Relaxed structures: PtS

Shear strain was applied to PtS between [110] and [001]. The strain is the decrease of the right angle between them, in hundredths of a radian. Only the atoms relaxed in the strained cells.

PtS (P42/mmc), +1.8% shear strain between [110] and [001], relaxed in r2SCAN (VASP):
{"group": "C2/c", "cell": {"a": 4.945, "b": 4.945, "c": 6.112, "beta": 91.03}, "sites": [["Pt", "4c", 0.25, 0.25, 0], ["S", "4e", 0, 0.0048, 0.25]]}

PtS (P42/mmc), +1.8% shear strain between [110] and [001], relaxed in PBEsol (VASP):
{"group": "C2/c", "cell": {"a": 4.913, "b": 4.913, "c": 6.068, "beta": 91.03}, "sites": [["Pt", "4c", 0.25, 0.25, 0], ["S", "4e", 0, 0.0049, 0.25]]}

PtS (P42/mmc), +3.6% shear strain between [110] and [001], relaxed in r2SCAN (VASP):
{"group": "C2/c", "cell": {"a": 4.945, "b": 4.945, "c": 6.112, "beta": 92.06}, "sites": [["Pt", "4d", 0.25, 0.25, 0.5], ["S", "4e", 0, 0.0096, 0.75]]}

PtS (P42/mmc), +3.6% shear strain between [110] and [001], relaxed in PBEsol (VASP):
{"group": "C2/c", "cell": {"a": 4.914, "b": 4.913, "c": 6.069, "beta": 92.06}, "sites": [["Pt", "4d", 0.25, 0.25, 0.5], ["S", "4e", 0, 0.0097, 0.75]]}

PtS (P42/mmc), +5.4% shear strain between [110] and [001], relaxed in r2SCAN (VASP):
{"group": "C2/c", "cell": {"a": 4.946, "b": 4.945, "c": 6.114, "beta": 93.09}, "sites": [["Pt", "4d", 0.25, 0.25, 0.5], ["S", "4e", 0, 0.0144, 0.75]]}

PtS (P42/mmc), +5.4% shear strain between [110] and [001], relaxed in PBEsol (VASP):
{"group": "C2/c", "cell": {"a": 4.915, "b": 4.913, "c": 6.07, "beta": 93.09}, "sites": [["Pt", "4d", 0.25, 0.25, 0.5], ["S", "4e", 0, 0.0146, 0.75]]}

PtS (P42/mmc), +5.4% shear strain between [110] and [001], relaxed in LDA (GPAW):
{"group": "C2/c", "cell": {"a": 4.867, "b": 4.865, "c": 6.044, "beta": 93.09}, "sites": [["Pt", "4d", 0.25, 0.25, 0.5], ["S", "4e", 0, 0.0147, 0.75]]}
